Relaxed structures: ZnAl2Se4

In ZnAl2Se4, a fraction x of the Al atoms was replaced by Ga. Every composition used one cell of 7 atoms with 2 of these sites, and the atoms and the lattice relaxed.

ZnAlGaSe4 (I-4), relaxed in PBE:
{"group": "I-4", "cell": {"a": 5.62, "c": 11.063}, "sites": [["Al", "2b", 0, 0, 0.5], ["Ga", "2c", 0, 0.5, 0.25], ["Se", "8g", 0.2343, 0.7448, 0.6311], ["Zn", "2a", 0, 0, 0]]}

ZnGa2Se4 (I-4), relaxed in PBE:
{"group": "I-4", "cell": {"a": 5.629, "c": 11.068}, "sites": [["Ga", "2b", 0, 0, 0.5], ["Ga", "2c", 0, 0.5, 0.25], ["Se", "8g", 0.2352, 0.7415, 0.6327], ["Zn", "2a", 0, 0, 0]]}
